Computed properties of WGeSi (Amm2)

The starting structure is that of WSi2 (I4/mmm), with 1/2 of the Si replaced by Ge in one ordered arrangement.

PBEsol: plane-wave DFT, gave the structure
r2SCAN+SOC: meta-GGA DFT, at the PBEsol geometry
MACE-MPA-0: machine-learned potential, relaxed for itself

Computing times, on virtual CPUs of a shared Intel Xeon (Granite Rapids) server
Method | k-points | One run
PBEsol | 10×6×6 | 4.5 min on 1 CPU
r2SCAN+SOC | 10×6×6 | 8.5 min on 4 CPUs
MACE-MPA-0 | n/a | under 1 s on 1 CPU
One run is the wall time to compute the 12-atom cell from scratch, at fixed geometry with those k-points, plus any analysis of its bands, orbitals and charges, which differs between methods.

The density of states is a broadened average over interpolated bands, and can be 20% or more from the value at the Fermi level itself.

Formation energy (eV/atom): PBEsol gives −0.225, MACE-MPA-0 gives −0.151
Bulk modulus (GPa): MACE-MPA-0 gives 231
Density of states within 0.4 eV of E_F (states/eV per atom): PBEsol gives 0.20, r2SCAN+SOC gives 0.16

At 0 K, MACE-MPA-0 finds no imaginary vibration in a supercell of 48 atoms.

Orthorhombic, Amm2 (No. 38), with a = 3.253 Å, b = 6.516 Å, c = 16.002 Å
Si 2a (0, 0, 0.8331), 2a (0, 0, 0.6712), 4e (1/2, 0.256, 0.4168)
Ge 4e (1/2, 0.256, 0.0812), 2a (0, 0, 0.3343), 2a (0, 0, 0.1688)
W 2a (0, 0, 0.9963), 4e (1/2, 0.257, 0.2514), 2a (0, 0, 0.4978)